Relaxed structures: WMoN2

The Mo and W atoms of WMoN2 were arranged in different patterns on the sites that they share. All patterns used one cell of 16 atoms with 8 of these sites, and the atoms and the lattice relaxed.

WMoN2 (P3m1), P3m1 order with 6% unlike pairs, relaxed in r2SCAN (VASP):
{"group": "P3m1", "cell": {"a": 2.848, "c": 23.024}, "sites": [["Mo", "1a", 0, 0, 0.1231], ["Mo", "1a", 0, 0, 0.7523], ["Mo", "1a", 0, 0, 0.8756], ["Mo", "1a", 0, 0, 0.9994], ["N", "1b", "1/3", "2/3", 0.0639], ["N", "1b", "1/3", "2/3", 0.1843], ["N", "1b", "1/3", "2/3", 0.5667], ["N", "1b", "1/3", "2/3", 0.6852], ["N", "1c", "2/3", "1/3", 0.3151], ["N", "1c", "2/3", "1/3", 0.4344], ["N", "1c", "2/3", "1/3", 0.8155], ["N", "1c", "2/3", "1/3", 0.9349], ["W", "1a", 0, 0, 0.2478], ["W", "1a", 0, 0, 0.3745], ["W", "1a", 0, 0, 0.5006], ["W", "1a", 0, 0, 0.6267]]}

WMoN2 (P63/mmc), relaxed in r2SCAN (VASP):
{"group": "P6_3/mmc", "cell": {"a": 2.853, "c": 11.491}, "sites": [["Mo", "2a", 0, 0, 0], ["N", "4f", "1/3", "2/3", 0.1317], ["W", "2b", 0, 0, 0.25]]}

WMoN2 (P-6m2), relaxed in r2SCAN (VASP):
{"group": "P-6m2", "cell": {"a": 2.848, "c": 23.031}, "sites": [["Mo", "1a", 0, 0, 0], ["Mo", "1b", 0, 0, 0.5], ["Mo", "2g", 0, 0, 0.1231], ["N", "2h", "1/3", "2/3", 0.0599], ["N", "2h", "1/3", "2/3", 0.439], ["N", "2i", "2/3", "1/3", 0.1904], ["N", "2i", "2/3", "1/3", 0.3083], ["W", "2g", 0, 0, 0.2488], ["W", "2g", 0, 0, 0.3755]]}

WMoN2 (P-6m2), relaxed in PBEsol (Quantum ESPRESSO):
{"group": "P-6m2", "cell": {"a": 2.833, "c": 22.782}, "sites": [["Mo", "1a", 0, 0, 0], ["Mo", "1b", 0, 0, 0.5], ["Mo", "2g", 0, 0, 0.1233], ["N", "2h", "1/3", "2/3", 0.0602], ["N", "2h", "1/3", "2/3", 0.4388], ["N", "2i", "2/3", "1/3", 0.1892], ["N", "2i", "2/3", "1/3", 0.309], ["W", "2g", 0, 0, 0.2486], ["W", "2g", 0, 0, 0.3753]]}

WMoN2 (P3m1), P3m1 order with 12% unlike pairs, relaxed in r2SCAN (VASP):
{"group": "P3m1", "cell": {"a": 2.846, "c": 23.042}, "sites": [["Mo", "1a", 0, 0, 0.1233], ["Mo", "1a", 0, 0, 0.3733], ["Mo", "1a", 0, 0, 0.8759], ["Mo", "1a", 0, 0, 0.9996], ["N", "1b", "1/3", "2/3", 0.0639], ["N", "1b", "1/3", "2/3", 0.1839], ["N", "1b", "1/3", "2/3", 0.5651], ["N", "1b", "1/3", "2/3", 0.6839], ["N", "1c", "2/3", "1/3", 0.3129], ["N", "1c", "2/3", "1/3", 0.4345], ["N", "1c", "2/3", "1/3", 0.8147], ["N", "1c", "2/3", "1/3", 0.9351], ["W", "1a", 0, 0, 0.2483], ["W", "1a", 0, 0, 0.4978], ["W", "1a", 0, 0, 0.6245], ["W", "1a", 0, 0, 0.7512]]}

WMoN2 (P3m1), P3m1 order with 12% unlike pairs, relaxed in PBEsol (Quantum ESPRESSO):
{"group": "P3m1", "cell": {"a": 2.831, "c": 22.802}, "sites": [["Mo", "1a", 0, 0, 0.1231], ["Mo", "1a", 0, 0, 0.3733], ["Mo", "1a", 0, 0, 0.876], ["Mo", "1a", 0, 0, 0.9996], ["N", "1b", "1/3", "2/3", 0.0632], ["N", "1b", "1/3", "2/3", 0.1841], ["N", "1b", "1/3", "2/3", 0.5643], ["N", "1b", "1/3", "2/3", 0.6848], ["N", "1c", "2/3", "1/3", 0.3124], ["N", "1c", "2/3", "1/3", 0.4346], ["N", "1c", "2/3", "1/3", 0.8147], ["N", "1c", "2/3", "1/3", 0.9357], ["W", "1a", 0, 0, 0.2482], ["W", "1a", 0, 0, 0.498], ["W", "1a", 0, 0, 0.6246], ["W", "1a", 0, 0, 0.7512]]}
